Monoclinic Ba2NiB2O6 from first principles

The starting structure is that of Ba2CdB2O6 (C2/m), with Cd replaced by Ni.

Method
VASP relaxed the atoms and the lattice in PBE+U, with PBE PAW potentials (B, O, Ni_pv, Ba_sv_GW), a 520 eV cutoff, Gaussian smearing of 0.05 eV, U = 6.2 eV on Ni d and 4×4×3 k-points along the computed cell's own vectors. r2SCAN was run once at that geometry, with no U, from the same starting spins. The spins are collinear and spin–orbit coupling is left out, so no moment has an orbital part. An atom's moment is the part within a sphere round it, so the atoms' moments needn't add up to the cell's. In a test, such moments on V to Ni lay typically 0.2 to 0.4 μB from measured ordered moments. In a test, a search of spin orders like the one below ended with antiparallel spins for three in four known antiferromagnets, and with parallel ones for seven in eight ferromagnets.

Computing times, on virtual CPUs of a shared server
Method | k-points | Work | Runs | Total CPU time
PBE+U (VASP) | 4×4×3 | 1 cell of 22 atoms, relaxed | 8 | 5.9 h
r2SCAN (VASP) | 4×4×3 | 1 cell of 22 atoms, fixed geometry | 1 | 85 min
A total includes any relaxation, mostly from another method's geometry, and further runs for band edges, spin states, other properties or references, whose cells and meshes can differ.

The PBE+U formation energy is against the pure elements, each relaxed by the same method but with no U on Ni. It includes the fitted corrections of Wang et al. (2021) that the Materials Project uses: −0.687 eV for each O and −2.541 eV for each Ni. In a test on known compounds, such values lay typically 0.05 eV per atom from measured enthalpies, and over 0.18 in one case of ten. It doesn't show whether the crystal is stable against other compounds.

Results
Property | Method and value
Net spin moment of the 22-atom cell | PBE+U gives 0.00 μB, r2SCAN gives 0.00 μB
Formation energy | PBE+U gives −2.796 eV/atom
Volume | PBE+U gives 12.77 Å³ per atom

In PBE+U the state given has antiparallel spins that cancel, and a gap at the computed k-points. Its spins started with sizes of 3 μB on Ni. The cell was doubled to hold this order. The crystal was first relaxed from a start with parallel spins, and two other patterns of signs were then tried at that geometry. The lower lay 4 meV per atom of Ni below the first state, so it was relaxed in its turn and is the one given. The first had parallel spins, with a net moment of 4.00 μB for this cell. So small a difference leaves the true order open. The relaxation kept the symmetry of the atoms and their starting spins. Any distortions of under 0.02 Å were then averaged out.

Structure
The crystal is monoclinic (C2/m). Its 22-atom cell in POSCAR format:
Ba2NiB2O6
1.0
-4.7105 2.6521 -0.0371
-1.7083 -2.6521 -5.6348
-3.0022 -5.3041 5.5977
B O Ni Ba
4 12 2 4
Direct
0.4758 0.6752 0.9003
0.5242 0.3248 0.0997
0.9758 0.1752 0.4003
0.0242 0.8248 0.5997
0.4781 0.511 0.7562
0.2508 0.7383 0.9835
0.5219 0.489 0.2438
0.7492 0.2617 0.0165
0.6935 0.7733 0.9601
0.3065 0.2267 0.0399
0.9781 0.011 0.2562
0.7508 0.2383 0.4835
0.0219 0.989 0.7438
0.2492 0.7617 0.5165
0.1935 0.2733 0.4601
0.8065 0.7267 0.5399
0 0 0
0.5 0.5 0.5
0.9826 0.4469 0.7678
0.0174 0.5531 0.2322
0.4826 0.9469 0.2678
0.5174 0.0531 0.7322

Spin moments in μB, in the same order of atoms:
PBE+U: 0.00 0.00 0.00 0.00 −0.02 0.02 −0.02 0.02 0.02 0.02 0.02 −0.02 0.02 −0.02 −0.02 −0.02 1.82 −1.82 0.00 0.00 0.00 0.00
r2SCAN: 0.01 0.01 −0.01 −0.01 −0.03 0.03 −0.03 0.03 0.03 0.03 0.03 −0.03 0.03 −0.03 −0.03 −0.03 1.73 −1.73 0.00 0.00 0.00 0.00